Relaxed structures: TiNbCo6

In TiNbCo6, every Nb atom was replaced by Mo, Ta or W. Each began in the structure of TiNbCo6, and the atoms and the lattice relaxed within its symmetry.

TiNbCo6 (Fm-3m), relaxed in PBEsol (VASP):
{"group": "Fm-3m", "cell": {"a": 7.109}, "sites": [["Co", "24d", 0, 0.25, 0.25], ["Nb", "4a", 0, 0, 0], ["Ti", "4b", 0, 0, 0.5]]}

TiNbCo6 (Fm-3m), relaxed in LDA (GPAW):
{"group": "Fm-3m", "cell": {"a": 7.057}, "sites": [["Co", "24d", 0, 0.25, 0.25], ["Nb", "4a", 0, 0, 0], ["Ti", "4b", 0, 0, 0.5]]}

TiNbCo6 (Fm-3m), relaxed in vdW-DF2 (VASP):
{"group": "Fm-3m", "cell": {"a": 7.359}, "sites": [["Co", "24d", 0, 0.25, 0.25], ["Nb", "4a", 0, 0, 0], ["Ti", "4b", 0, 0, 0.5]]}

TiNbCo6 (Fm-3m), relaxed in TPSS (VASP):
{"group": "Fm-3m", "cell": {"a": 7.163}, "sites": [["Co", "24d", 0, 0.25, 0.25], ["Nb", "4a", 0, 0, 0], ["Ti", "4b", 0, 0, 0.5]]}

TiMoCo6 (Fm-3m), relaxed in PBEsol (VASP):
{"group": "Fm-3m", "cell": {"a": 7.057}, "sites": [["Co", "24d", 0, 0.25, 0.25], ["Mo", "4a", 0, 0, 0], ["Ti", "4b", 0, 0, 0.5]]}

TiMoCo6 (Fm-3m), relaxed in LDA (GPAW):
{"group": "Fm-3m", "cell": {"a": 7.007}, "sites": [["Co", "24d", 0, 0.25, 0.25], ["Mo", "4a", 0, 0, 0], ["Ti", "4b", 0, 0, 0.5]]}

TiMoCo6 (Fm-3m), relaxed in vdW-DF2 (VASP):
{"group": "Fm-3m", "cell": {"a": 7.303}, "sites": [["Co", "24d", 0, 0.25, 0.25], ["Mo", "4a", 0, 0, 0], ["Ti", "4b", 0, 0, 0.5]]}

TiTaCo6 (Fm-3m), relaxed in PBEsol (VASP):
{"group": "Fm-3m", "cell": {"a": 7.115}, "sites": [["Co", "24d", 0, 0.25, 0.25], ["Ta", "4a", 0, 0, 0], ["Ti", "4b", 0, 0, 0.5]]}

TiTaCo6 (Fm-3m), relaxed in LDA (GPAW):
{"group": "Fm-3m", "cell": {"a": 7.064}, "sites": [["Co", "24d", 0, 0.25, 0.25], ["Ta", "4a", 0, 0, 0], ["Ti", "4b", 0, 0, 0.5]]}

TiTaCo6 (Fm-3m), relaxed in vdW-DF2 (VASP):
{"group": "Fm-3m", "cell": {"a": 7.361}, "sites": [["Co", "24d", 0, 0.25, 0.25], ["Ta", "4a", 0, 0, 0], ["Ti", "4b", 0, 0, 0.5]]}

TiWCo6 (Fm-3m), relaxed in PBEsol (VASP):
{"group": "Fm-3m", "cell": {"a": 7.068}, "sites": [["Co", "24d", 0, 0.25, 0.25], ["Ti", "4b", 0, 0, 0.5], ["W", "4a", 0, 0, 0]]}

TiWCo6 (Fm-3m), relaxed in LDA (GPAW):
{"group": "Fm-3m", "cell": {"a": 7.018}, "sites": [["Co", "24d", 0, 0.25, 0.25], ["Ti", "4b", 0, 0, 0.5], ["W", "4a", 0, 0, 0]]}

TiWCo6 (Fm-3m), relaxed in vdW-DF2 (VASP):
{"group": "Fm-3m", "cell": {"a": 7.308}, "sites": [["Co", "24d", 0, 0.25, 0.25], ["Ti", "4b", 0, 0, 0.5], ["W", "4a", 0, 0, 0]]}

TiWCo6 (Fm-3m), relaxed in TPSS (VASP):
{"group": "Fm-3m", "cell": {"a": 7.095}, "sites": [["Co", "24d", 0, 0.25, 0.25], ["Ti", "4b", 0, 0, 0.5], ["W", "4a", 0, 0, 0]]}
